Trigonal Y3C2 from first principles

Y3C2 was modelled from Y3N2 (R-3m) by replacing N by O, then replacing O by C.

How was it computed?
The geometry is from r2SCAN (our DFT code, 500 eV cutoff) under symmetry constraints. Values from the hybrid HSE06 (our DFT code), PBEsol (our DFT code) and the machine-learned potential MACE-MPA-0 follow a separate relaxation.

Computing times, on virtual CPUs of a shared AMD EPYC server
Method | k-points | One run
r2SCAN (our DFT code) | 12×12×12 | 65 s on 1 CPU
r2SCAN (VASP) | 12×12×12 | not given
PBEsol (our DFT code) | 12×12×12 | 39 s on 1 CPU
r2SCAN (our DFT code, second run) | 12×12×12 | 34 s on 1 CPU
OFR2 (VASP) | 12×12×12 | not given
HSE06 (our DFT code) | 10×10×10 | 42 s on 8 CPUs
MACE-MPA-0 | n/a | under 1 s on 1 CPU
One run is the wall time to compute the 5-atom cell from scratch, at fixed geometry with those k-points, plus any analysis of its bands, orbitals and charges, which differs between methods.

The formation energy's elemental references include diamond-cubic C. HSE06 tends to make a metal's bands too wide and its moments too large, so a GGA is often nearer to measurement. The density of states is a broadened average over interpolated bands, and can be 20% or more from the value at the Fermi level itself.

Where are the atoms?
The crystal is trigonal (R-3m). Its primitive cell in POSCAR format:
Y3C2
1.0
1.8153 3.1442 0
-1.8153 3.1442 0
0 -2.0961 9.4078
C Y
2 3
Direct
0.3899 0.3899 0.1697
0.6101 0.6101 0.8303
0 0 0
0.2365 0.2365 0.7095
0.7635 0.7635 0.2905

What does the calculation predict?
Property | r2SCAN | HSE06 | PBEsol | MACE-MPA-0
Formation energy (eV/atom) | −0.485 | −0.404 | −0.320 | −0.327
Volume per atom (Å³) | 21.48 | 21.51 | 20.63 | 22.12
Bulk modulus (GPa) | n/a | 57 | n/a | n/a
Density of states at E_F (states/eV per atom) | 0.26 | 0.20 | 0.38 | n/a
Shear modulus (GPa) | n/a | 19 | n/a | n/a
Highest phonon at Γ (cm⁻¹) | n/a | 555 | 524 | 440

It has no band gap in r2SCAN, and the states at the Fermi level are mainly Y d and C p. It has none in HSE06 either.

What is known of its stability?
At 0 K, PBEsol finds almost no stiffness against one strain, though HSE06 finds no imaginary vibration at the zone centre.